Relaxed structures: FeNbO4

In FeNbO4, one O atom in 24 (site 2 of 4) was replaced by N, F or S. All runs used one cell of 36 atoms, in which the atoms and the lattice relaxed.

FeNbO4 (C2/m), spin-polarized, not the ground state, relaxed in HSE06:
{"group": "C2/m", "cell": {"a": 12.536, "b": 3.828, "c": 6.663, "beta": 107.41}, "sites": [["Fe", "4i", 0.1972, 0, 0.3095], ["Nb", "4i", 0.1033, 0, 0.728], ["O", "4i", 0.0535, 0, 0.365], ["O", "4i", 0.1341, 0.5, 0.7022], ["O", "4i", 0.1369, 0, 0.0089], ["O", "4i", 0.2454, 0.5, 0.3531]]}

FeNbO4 (C2/m), spin-polarized, not the ground state, relaxed in r2SCAN:
{"group": "C2/m", "cell": {"a": 12.559, "b": 3.837, "c": 6.682, "beta": 107.39}, "sites": [["Fe", "4i", 0.1965, 0, 0.3093], ["Nb", "4i", 0.1037, 0, 0.7282], ["O", "4i", 0.0539, 0, 0.3653], ["O", "4i", 0.1336, 0.5, 0.7013], ["O", "4i", 0.1375, 0, 0.011], ["O", "4i", 0.2451, 0.5, 0.3529]]}

N substituting for O (site 2 of 4) in FeNbO4 (C2/m), 1 in 24, spin-polarized, not the ground state, relaxed in HSE06:
36
Lattice="-2.0128 -3.8163 6.3103 4.2791 1.9082 6.3119 -6.2919 5.7245 -0.0015" pbc="T T T"
O -2.319 1.91 1.874
Fe -4.457 5.725 1.918
O -3.923 3.853 2.191
O -0.091 -0.007 2.297
O -1.962 0 4.006
O -1.952 3.803 3.995
O -4.386 5.721 3.961
O -4.387 1.92 4.094
Fe -3.884 0 4.341
O 0.287 1.901 4.416
Fe -3.867 3.821 4.351
O -5.998 3.824 4.464
Nb -0.178 0.001 4.562
Nb -0.168 3.81 4.583
Nb -6.455 1.914 4.658
O -3.704 -0.009 6.24
O 2.543 1.867 6.242
O -3.684 3.864 6.254
O -0.308 0.018 6.351
O -0.329 3.796 6.365
N -6.571 1.909 6.526
Nb -3.849 0.009 8.021
Nb 2.405 1.905 8.026
Nb -3.835 3.813 8.039
Fe -0.155 -0.014 8.247
O 1.954 -0.006 8.22
O -4.204 1.914 8.21
Fe -0.162 3.832 8.267
O 0.363 -1.948 8.509
O 0.342 1.911 8.54
O -2.068 -0.032 8.606
O -2.066 3.855 8.649
O -0.114 -0.01 10.382
O -3.957 3.829 10.36
Fe 0.414 -1.913 10.647
O -1.735 1.908 10.759

N substituting for O (site 2 of 4) in FeNbO4 (C2/m), 1 in 24, spin-polarized, not the ground state, relaxed in PBEsol:
36
Lattice="-2.0083 -3.8182 6.3098 4.2888 1.9078 6.3167 -6.2967 5.7257 -0.0085" pbc="T T T"
O -2.317 1.909 1.876
Fe -4.476 5.724 1.921
O -3.924 3.862 2.183
O -0.092 -0.01 2.303
O -4.386 5.722 3.944
O -1.967 0 3.999
O -1.956 3.799 3.985
O -4.387 1.923 4.096
Fe -3.864 0 4.352
O 0.283 1.899 4.415
Fe -3.842 3.818 4.373
Nb -0.16 0.001 4.546
O -6.006 3.83 4.457
Nb -6.438 1.915 4.64
Nb -0.148 3.811 4.568
O -3.702 -0.015 6.222
O 2.548 1.854 6.232
O -3.684 3.88 6.238
O -0.304 0.021 6.366
O -0.323 3.794 6.379
N -6.561 1.908 6.522
Nb -3.857 0.005 8.029
Nb 2.392 1.903 8.043
Nb -3.843 3.816 8.053
Fe -0.166 -0.023 8.228
O 1.958 -0.008 8.235
O -4.157 1.913 8.213
Fe -0.174 3.84 8.248
O 0.368 -1.961 8.508
O 0.349 1.912 8.543
O -2.055 -0.05 8.613
O -2.05 3.874 8.647
O -3.957 3.833 10.341
O -0.106 -0.015 10.388
Fe 0.448 -1.91 10.671
O -1.737 1.903 10.747

N substituting for O (site 2 of 4) in FeNbO4 (C2/m), 1 in 24, spin-polarized, not the ground state, relaxed in r2SCAN:
36
Lattice="-2.018 -3.8261 6.3359 4.2843 1.9116 6.3347 -6.302 5.7374 -0.0007" pbc="T T T"
O -2.324 1.914 1.886
Fe -4.469 5.736 1.935
O -3.936 3.865 2.201
O -0.091 -0.008 2.31
O -1.973 -0.001 4.022
O -1.961 3.81 4.009
O -4.387 5.735 3.972
O -4.389 1.925 4.113
Fe -3.887 -0.001 4.36
O 0.284 1.904 4.432
Fe -3.866 3.828 4.375
O -6.008 3.837 4.474
Nb -0.178 0 4.582
Nb -0.165 3.819 4.602
Nb -6.461 1.918 4.682
O -3.715 -0.013 6.253
O 2.542 1.866 6.254
O -3.697 3.878 6.266
O -0.31 0.017 6.39
O -0.328 3.805 6.403
N -6.585 1.913 6.552
Nb -3.86 0.006 8.051
Nb 2.399 1.907 8.056
Nb -3.846 3.822 8.07
O -4.2 1.916 8.248
Fe -0.166 -0.019 8.277
O 1.952 -0.009 8.257
Fe -0.171 3.842 8.297
O 0.352 -1.958 8.542
O -2.069 -0.042 8.642
O 0.335 1.914 8.572
O -2.064 3.871 8.674
O -0.112 -0.014 10.424
O -3.973 3.838 10.392
Fe 0.423 -1.916 10.694
O -1.741 1.907 10.789

F substituting for O (site 2 of 4) in FeNbO4 (C2/m), 1 in 24, spin-polarized, not the ground state, relaxed in HSE06:
36
Lattice="-2.0037 -3.8432 6.3715 4.2881 1.9193 6.3807 -6.2895 5.76 -0.0128" pbc="T T T"
O -2.252 1.915 1.889
Fe -4.428 5.76 2.081
O -3.871 3.785 2.255
O -0.081 -0.015 2.352
O -1.952 -0.012 4.07
O -4.378 1.901 4.08
O -1.94 3.85 4.057
O -4.397 5.752 4.24
Fe -3.851 -0.006 4.404
Fe -3.866 3.851 4.351
O 0.263 1.92 4.469
O -6.035 3.808 4.484
Nb -0.165 3.836 4.643
Nb -0.172 0.001 4.658
O -3.726 0.019 6.317
O 2.611 1.955 6.303
O -3.725 3.776 6.292
O -0.312 0.001 6.438
F -6.607 1.93 6.351
O -0.306 3.831 6.43
Nb -3.847 0.004 8.106
Nb 2.468 1.914 8.09
Nb -3.894 3.832 8.059
O 2.051 -0.002 8.236
O -4.263 1.92 8.293
Fe -0.072 3.831 8.333
Fe -0.141 0.013 8.362
O 0.414 -1.857 8.627
O 0.401 1.909 8.625
O -2.061 0.011 8.711
O -2.065 3.835 8.728
O -3.955 3.835 10.416
O -0.12 0.018 10.513
Fe 0.383 -1.935 10.758
Nb -2.156 3.835 10.786
O -1.758 1.946 10.885

F substituting for O (site 2 of 4) in FeNbO4 (C2/m), 1 in 24, spin-polarized, not the ground state, relaxed in PBEsol:
36
Lattice="-1.9991 -3.8363 6.3582 4.2878 1.9181 6.3717 -6.2884 5.7559 -0.0131" pbc="T T T"
O -2.232 1.923 1.887
Fe -4.41 5.75 2.129
O -3.9 3.822 2.198
O -0.025 -0.02 2.32
O -1.932 0.001 4.029
O -1.949 3.827 4.023
O -4.393 1.903 4.082
O -4.386 5.741 4.169
Fe -3.821 -0.002 4.391
O 0.266 1.917 4.433
Fe -3.833 3.815 4.373
O -6.053 3.814 4.488
Nb -0.149 0.004 4.649
Nb -0.156 3.829 4.628
O -3.694 0.032 6.279
O 2.599 1.929 6.293
O -3.706 3.799 6.275
O -0.303 0.019 6.444
F -6.594 1.935 6.398
O -0.33 3.804 6.432
Nb -3.847 0.004 8.086
Nb 2.459 1.917 8.1
Nb -3.892 3.841 8.066
Fe -0.158 0.017 8.348
O 2.059 -0.005 8.256
O -4.296 1.922 8.272
Fe -0.108 3.828 8.307
O 0.383 -1.901 8.568
O 0.42 1.916 8.593
O -2.054 0.047 8.695
O -2.064 3.815 8.725
O -3.963 3.845 10.384
O -0.12 0.029 10.504
Fe 0.415 -1.896 10.764
Nb -2.146 3.833 10.801
O -1.792 1.942 10.888

F substituting for O (site 2 of 4) in FeNbO4 (C2/m), 1 in 24, spin-polarized, not the ground state, relaxed in r2SCAN:
36
Lattice="-2.0059 -3.8473 6.3834 4.2852 1.9236 6.3916 -6.2919 5.7717 -0.0079" pbc="T T T"
O -2.243 1.928 1.898
Fe -4.407 5.767 2.126
O -3.909 3.83 2.213
O -0.034 -0.022 2.325
O -1.951 3.848 4.046
O -1.94 -0.005 4.056
O -4.388 1.907 4.096
O -4.393 5.758 4.189
Fe -3.843 -0.003 4.399
Fe -3.855 3.838 4.372
O 0.258 1.923 4.451
O -6.051 3.819 4.516
Nb -0.163 0.004 4.677
Nb -0.17 3.84 4.659
O -3.707 0.031 6.308
O 2.59 1.936 6.316
O -3.71 3.808 6.303
F -6.584 1.938 6.433
O -0.304 0.02 6.466
O -0.331 3.816 6.456
Nb -3.848 0.004 8.109
Nb 2.461 1.922 8.113
Nb -3.895 3.85 8.082
O 2.044 -0.007 8.284
O -4.304 1.928 8.308
Fe -0.15 0.015 8.39
Fe -0.1 3.842 8.353
O 0.375 -1.903 8.6
O 0.404 1.921 8.631
O -2.062 0.042 8.721
O -2.072 3.831 8.763
O -3.97 3.851 10.444
O -0.126 0.029 10.539
Fe 0.387 -1.914 10.784
Nb -2.163 3.843 10.843
O -1.787 1.951 10.932

S substituting for O (site 2 of 4) in FeNbO4 (C2/m), 1 in 24, spin-polarized, not the ground state, relaxed in HSE06:
36
Lattice="-2.0035 -3.8007 6.4938 4.2513 1.9145 6.5015 -6.2789 5.7415 0.0173" pbc="T T T"
O -2.285 1.933 1.945
Fe -4.412 5.769 2.264
O -3.867 3.828 2.412
O -0.106 0.052 2.527
O -1.972 0.008 4.193
O -4.357 1.917 4.154
O -1.924 3.821 4.167
O -4.357 5.765 4.303
Fe -3.866 0.018 4.528
Fe -3.83 3.809 4.517
O 0.288 1.917 4.626
O -5.988 3.837 4.563
Nb -0.152 3.838 4.743
Nb -0.193 0.015 4.774
O -3.749 3.802 6.439
O -3.75 0.045 6.469
O 2.575 1.98 6.488
O -0.251 3.914 6.537
O -0.315 -0.009 6.565
S -6.958 1.641 6.61
Nb -3.893 3.856 8.226
Nb -3.848 0.045 8.263
Nb 2.42 1.939 8.284
O 1.992 0.029 8.381
Fe -0.173 0.024 8.497
O -4.282 1.946 8.475
Fe -0.13 3.848 8.47
O 0.353 -1.873 8.77
O 0.375 1.928 8.766
O -2.07 3.855 8.797
O -2.075 -0.001 8.86
O -3.987 3.886 10.468
O -0.091 0.014 10.698
O -1.7 1.912 10.898
Nb -2.176 3.854 10.992
Fe 0.442 -1.852 11.06

S substituting for O (site 2 of 4) in FeNbO4 (C2/m), 1 in 24, spin-polarized, not the ground state, relaxed in PBEsol:
36
Lattice="-2.0271 -3.8099 6.4573 4.258 1.9076 6.4449 -6.2909 5.7236 0.0177" pbc="T T T"
O -2.318 1.924 1.943
O -3.921 3.87 2.331
Fe -4.399 5.728 2.264
O -0.132 0.021 2.502
O -4.381 1.905 4.115
O -1.942 3.789 4.09
O -2.007 -0.004 4.152
O -4.354 5.747 4.194
Fe -3.885 -0.006 4.502
O -5.995 3.834 4.503
Fe -3.828 3.792 4.477
O 0.273 1.895 4.591
Nb -0.208 0.001 4.709
Nb -0.149 3.811 4.683
O -3.778 0.026 6.405
O 2.608 1.922 6.422
O -3.757 3.793 6.372
O -0.325 -0.055 6.525
O -0.296 3.898 6.492
S -6.901 1.838 6.672
Nb -3.866 0.013 8.222
Nb 2.382 1.911 8.238
Nb -3.918 3.816 8.178
Fe -0.188 -0.017 8.426
O 1.946 -0.008 8.364
Fe -0.147 3.837 8.384
O -4.207 1.915 8.452
O 0.32 -1.949 8.718
O 0.34 1.906 8.684
O -2.08 -0.058 8.805
O -2.087 3.874 8.754
O -3.999 3.856 10.451
O -0.132 -0.006 10.638
O -1.766 1.907 10.861
Nb -2.165 3.833 10.894
Fe 0.438 -1.868 10.988

S substituting for O (site 2 of 4) in FeNbO4 (C2/m), 1 in 24, spin-polarized, not the ground state, relaxed in r2SCAN:
36
Lattice="-2.0065 -3.8098 6.5077 4.2597 1.9163 6.5145 -6.2953 5.7578 0.0167" pbc="T T T"
O -2.288 1.939 1.958
Fe -4.441 5.786 2.247
O -3.879 3.838 2.421
O -0.104 0.057 2.539
O -1.981 0.007 4.197
O -4.363 1.926 4.166
O -1.931 3.835 4.171
O -4.373 5.782 4.31
Fe -3.866 0.02 4.542
Fe -3.83 3.826 4.523
O 0.281 1.923 4.637
O -6.01 3.848 4.582
Nb -0.189 0.017 4.787
Nb -0.146 3.847 4.752
O -3.757 3.811 6.436
O -3.763 0.043 6.469
O 2.579 1.99 6.486
O -0.319 -0.007 6.596
S -6.98 1.601 6.635
O -0.247 3.934 6.565
Nb -3.908 3.867 8.239
Nb -3.861 0.047 8.282
Nb 2.419 1.944 8.303
O 2.003 0.028 8.401
Fe -0.182 0.023 8.516
O -4.284 1.951 8.496
Fe -0.14 3.856 8.484
O 0.353 -1.881 8.773
O 0.372 1.932 8.782
O -2.072 3.866 8.817
O -2.075 -0.007 8.884
O -4.004 3.9 10.493
O -0.087 0.01 10.715
O -1.702 1.916 10.909
Nb -2.175 3.863 11.013
Fe 0.453 -1.861 11.086
